Crystal record: Be2CdZnTe3Se (Cm)

This crystal was derived from Be2CdZnTe4 (Cm; itself made from ZnTe by substitution) by replacing 25% of the Te by Se in an ordered pattern.

How was it computed?
Structure relaxed by PBEsol in a DFT program. Relaxed separately: the machine-learned potential PET-OMat-S.

Computing times, on virtual CPUs of a shared Intel Xeon (Granite Rapids) server
Method | k-points | One run
PBEsol | 6×6×3 | 2.7 min on 1 CPU
PET-OMat-S | n/a | under 1 s on 1 CPU
One run is the wall time to compute the 8-atom cell from scratch, at fixed geometry with those k-points, plus any analysis of its bands, orbitals and charges, which differs between methods.

Spin-orbit coupling is left out of the properties listed below, though the crystal holds Te.

What does the calculation predict?
Property | PBEsol | PET-OMat-S
Band gap (eV) | 1.57 | n/a
Formation energy (eV/atom) | −0.428 | −0.472
Volume per atom (Å³) | 24.68 | 25.82
Bulk modulus (GPa) | 55 | 49
Harmonic-mean electron mass (m_e) | 0.179 | n/a
Harmonic-mean hole mass (m_e) | 0.25 | n/a

In PBEsol the gap is direct; the valence edge is mainly Te p.

What is known of its stability?
At 0 K, PBEsol finds no imaginary vibration at the zone centre. Its PBEsol energy of mixing from Be2CdZnTe4 and Be2CdZnSe4 in the Cm structure is −6 meV/atom.

Where are the atoms?
data_Be2CdZnTe3Se
_symmetry_space_group_name_H-M 'Cm'
_symmetry_Int_Tables_number 8
_cell_length_a 13.509
_cell_length_b 4.109
_cell_length_c 7.201
_cell_angle_alpha 90
_cell_angle_beta 99
_cell_angle_gamma 90
loop_
_atom_site_label
_atom_site_fract_x
_atom_site_fract_y
_atom_site_fract_z
Be1 0.8694 0 0.6355
Be2 0.6272 0 0.8546
Zn1 0.3737 0 0.1132
Cd1 0.1319 0 0.3932
Se1 0.7028 0 0.6017
Te1 0.4426 0 0.7932
Te2 0.1786 0 0.03
Te3 0.9238 0 0.3287